Magnetic moments of BaV2O6 (C222)

The starting structure is Materials Project mp-18929.

VASP relaxed the atoms and the lattice in PBE+U, with PBE PAW potentials (O, V_pv, Ba_sv_GW), a 520 eV cutoff, Gaussian smearing of 0.05 eV, U = 3.25 eV on V d and 3×3×3 k-points along the computed cell's own vectors. r2SCAN was run once at that geometry, with no U, from the same starting spins. The spins are collinear and spin–orbit coupling is left out, so no moment has an orbital part. An atom's moment is the part within a sphere round it, so the atoms' moments needn't add up to the cell's.

Computing times, on virtual CPUs of a shared Intel Xeon server
Method | k-points | Work | Runs | Total CPU time
PBE+U (VASP) | 3×3×3 | 1 cell of 27 atoms, relaxed | 4 | 2.9 h
r2SCAN (VASP) | 3×3×3 | 1 cell of 27 atoms, fixed geometry | 1 | 82 min
A total includes any relaxation, mostly from another method's geometry, and further runs for band edges, spin states, other properties or references, whose cells and meshes can differ.

The PBE+U formation energy is against the pure elements, each relaxed by the same method but with no U on V. It includes the fitted corrections of Wang et al. (2021) that the Materials Project uses: −0.687 eV for each O and −1.700 eV for each V. In a test on known compounds, such values lay typically 0.05 eV per atom from measured enthalpies, and over 0.18 in one case of ten. It doesn't show whether the crystal is stable against other compounds.

The crystal is orthorhombic, C222 (No. 21), with a = 8.599 Å, b = 12.954 Å, c = 8.045 Å. These and the sites are of the conventional cell, and the computed one has 27 atoms.

Element | Site | Position | Spin moment in PBE+U (μB) | Spin moment in r2SCAN (μB)
O | 8l | 0.2766, 0.1338, 0.5590 | 0.00 | 0.00
O | 8l | 0.1686, 0.6613, 0.0886 | 0.00 | 0.00
O | 8l | 0.0936, 0.2245, 0.3143 | 0.00 | 0.00
O | 4j | 0, 1/2, 0.2529 | 0.00 | 0.00
O | 8l | 0.1649, 0.0016, 0.7974 | 0.00 | 0.00
V | 4k | 1/4, 1/4, 0.4321 | 0.00 | 0.00
V | 8l | 0.1756, 0.5746, 0.2416 | 0.00 | 0.00
Ba | 4g | 0, 0.1654, 0 | 0.00 | 0.00
Ba | 2d | 0, 0, 1/2 | 0.00 | 0.00

Property | Method and value
Net spin moment of the 27-atom cell | PBE+U gives 0.00 μB, r2SCAN gives 0.00 μB
Formation energy | PBE+U gives −2.707 eV/atom
Volume | PBE+U gives 16.60 Å³ per atom

In PBE+U the state given has no atom with a moment of 0.1 μB or more, and a gap at the computed k-points. Its spins started with sizes of 3 μB on V. The crystal was first relaxed from a start with parallel spins, and two other patterns of signs were then tried at that geometry. Both ended with much the same moments as the first. An order that wasn't tried may lie lower. The relaxation kept the symmetry of the atoms and their starting spins. Any distortions of under 0.02 Å were then averaged out.

The measured lattice constant c is 7.92 Å (Zhang et al., 2025), while PBE+U gives 8.045 Å. The measured lattice constant a is 8.48 Å (Zhang et al., 2025), while PBE+U gives 8.599 Å. The measured lattice constant b is 12.61 Å (Zhang et al., 2025), while PBE+U gives 12.954 Å. The measured formation enthalpy is −2.63 eV/atom at 298 K (quoted by Wang et al., 2021; it is an enthalpy at finite temperature), while PBE+U gives −2.707 eV/atom.